Computed properties of Ti2Pt2In (P4/mbm)

Ti2Pt2In was built from Ti2Co2In (P4/mbm) by replacing Co by Ni, then replacing Ni by Pt.

Method
VASP relaxed the cell in r2SCAN, with PBE PAW potentials (Ti_sv, In_d, Pt), a 450 eV cutoff, Gaussian smearing of 0.1 eV. A copy was also relaxed with PBEsol (GPAW) and the machine-learned potential PET-OMat-S.

Computing times, on virtual CPUs of a shared Intel Xeon server
Method | k-points | One run
r2SCAN (VASP) | 5×5×10 | not given
PBEsol (GPAW) | 5×5×10 | 1.7 min on 8 CPUs
LAK (VASP) | 5×5×10 | not given
OFR2 (VASP) | 5×5×10 | not given
PET-OMat-S | n/a | under 1 s on 1 CPU
One run is the wall time to compute the 10-atom cell from scratch, at fixed geometry with those k-points, plus any analysis of its bands, orbitals and charges, which differs between methods.

Optical values are for the mean permittivity over polarisations, from direct transitions, broadened by 0.1 eV or more, and lack excitons, local fields and phonons. They have a k-mesh of their own (8×8×14), which can leave them a few per cent off. Free electrons have Gaussian fillings of 0.2 eV here, and an assumed damping of 0.1 eV. In tests on known metals, the reflectance of orange or red light was typically 5 points off, but up to 30 in coloured ones such as copper and gold. In tests on known crystals, the index and extinction at 193 nm were typically 0.1 off, and at times 0.6.

Properties
Property | Method and value
Formation energy (eV/atom) | r2SCAN gives −0.866, PBEsol gives −0.777, PET-OMat-S gives −0.779
Volume per atom (Å³) | r2SCAN gives 17.11, PBEsol gives 16.73, PET-OMat-S gives 17.36
Reflectance at 589 nm (%) | r2SCAN gives 56.5, PBEsol gives 57.2
Refractive index at 589 nm | r2SCAN gives 3.48, PBEsol gives 3.18
Extinction coefficient at 193 nm | r2SCAN gives 2.44, PBEsol gives 2.26
Bulk modulus (GPa) | PET-OMat-S gives 150

It has no band gap in r2SCAN, and the states at the Fermi level are mainly Ti d and Pt d.

Stability
At 0 K, PET-OMat-S finds no imaginary vibration in a supercell of 40 atoms.

Structure
The crystal is tetragonal (P4/mbm). Its primitive cell in POSCAR format:
Ti2Pt2In
1.0
7.4352 0 0
0 7.4352 0
0 0 3.0947
Ti Pt In
4 4 2
Direct
0.1666 0.6666 0
0.8334 0.3334 0
0.3334 0.1666 0
0.6666 0.8334 0
0.3693 0.8693 0.5
0.6307 0.1307 0.5
0.1307 0.3693 0.5
0.8693 0.6307 0.5
0 0 0.5
0.5 0.5 0.5